Computed properties of Nb4Ga2BC (P-31m)

This crystal was derived from Nb2GaC (P63/mmc) by replacing 50% of the C by B in an ordered pattern.

We optimised the atoms and lattice with plane-wave r2SCAN in VASP, keeping the symmetry. For comparison we relaxed it with PBEsol (GPAW), the machine-learned potential SevenNet-l3i5 and BEEF-vdW (VASP).

Computing times, on virtual CPUs of a shared Intel Xeon server
Method | k-points | One run
r2SCAN (VASP) | 7×7×2 | not given
r2SCAN (GPAW) | 7×7×2 | 4.8 min on 8 CPUs
PBEsol (GPAW) | 7×7×2 | 2.4 min on 8 CPUs
BEEF-vdW (VASP) | 7×7×2 | not given
revTPSS (VASP) | 7×7×2 | not given
SevenNet-l3i5 | n/a | 1.3 s on 1 CPU
One run is the wall time to compute the 24-atom cell from scratch, at fixed geometry with those k-points, plus any analysis of its bands, orbitals and charges, which differs between methods.

The formation energy's elemental references include diamond-cubic C. BEEF-vdW is a GGA with nonlocal correlation for dispersion forces, fitted with surface chemistry in mind. The density of states is a broadened average over interpolated bands, and can be 20% or more from the value at the Fermi level itself.

The crystal is trigonal, P-31m (No. 162), with a = 5.480 Å, c = 13.616 Å. Its sites are B 2c (1/3, 2/3, 0), 1b (0, 0, 1/2); C 1a (0, 0, 0), 2d (1/3, 2/3, 1/2); Ga 6k (0, 0.3332, 0.2507); Nb 6k (0, 0.3386, 0.5904), 6k (0, 0.6724, 0.0920).

Property | Method and value
Formation energy (eV/atom) | r2SCAN gives −0.604, PBEsol gives −0.589, SevenNet-l3i5 gives −0.532, BEEF-vdW gives −0.540
Volume per atom (Å³) | r2SCAN gives 14.76, PBEsol gives 14.46, SevenNet-l3i5 gives 15.07, BEEF-vdW gives 14.95
Bulk modulus (GPa) | SevenNet-l3i5 gives 170
Density of states within 0.4 eV of E_F (states/eV per atom) | r2SCAN gives 0.36, PBEsol gives 0.36, BEEF-vdW gives 0.38

It has no band gap in r2SCAN, and the states at the Fermi level are mainly Nb d.

At 0 K, SevenNet-l3i5 finds no imaginary vibration at the zone centre.